Computed properties of Ba3MnO4 (R-3c)

This crystal was modelled from Ba3NiO4 (R-3c) by replacing Ni by Mn.

Structure relaxed by r2SCAN in the program VASP. Also run on that structure: the hybrid HSE06 (VASP). Relaxed separately: PBEsol (VASP).

Computing times, on virtual CPUs of a shared Intel Xeon server
Method | k-points | One run
r2SCAN (VASP) | 5×5×5 | 8.5 min on 16 CPUs
PBEsol (VASP) | 5×5×5 | 3.1 min on 12 CPUs
TASK (VASP) | 5×5×5 | 5.1 min on 16 CPUs
HSE06 (VASP) | 3×3×3 | 24 min on 16 CPUs
One run is the wall time to compute the 16-atom cell from scratch, at fixed geometry with those k-points, plus any analysis of its bands, orbitals and charges, which differs between methods.

The formation energy's elemental references include antiferromagnetic fcc Mn. Bulk Ba3MnO4 was computed with parallel spins. At its relaxed geometry under PBEsol, one antiparallel start ends within 15 meV per magnetic atom, so the true order is left open.

The crystal is trigonal (R-3c). Its primitive cell in POSCAR format:
Ba3MnO4
1.0
3.9231 2.265 5.6641
-3.9231 2.265 5.6641
0 -4.53 5.6641
O Mn Ba
8 2 6
Direct
0 0 0
0.5 0.5 0.5
0.0187 0.4813 0.25
0.9813 0.5187 0.75
0.25 0.0187 0.4813
0.75 0.9813 0.5187
0.4813 0.25 0.0187
0.5187 0.75 0.9813
0.25 0.25 0.25
0.75 0.75 0.75
0.6715 0.8285 0.25
0.3285 0.1715 0.75
0.25 0.6715 0.8285
0.75 0.3285 0.1715
0.8285 0.25 0.6715
0.1715 0.75 0.3285

Method | Band gap (eV) | Formation energy (eV/atom) | Spin moment per atom (μB) | Volume per atom (Å³)
r2SCAN | 0.00 | −2.526 | 0.38 | 18.87
HSE06 | 1.61 | n/a | 0.38 | n/a
PBEsol | 0.00 | −2.340 | 0.38 | 18.24

It has no band gap in r2SCAN. TASK in the program VASP disagrees on the spin moment per atom, giving 0.63 μB. PBEsol+DMFT in the program w2dynamics has no result, as its moments came out too far above those with which the cell was relaxed.

At 0 K, the machine-learned potential PET-OMat-S finds no imaginary vibration at the zone centre.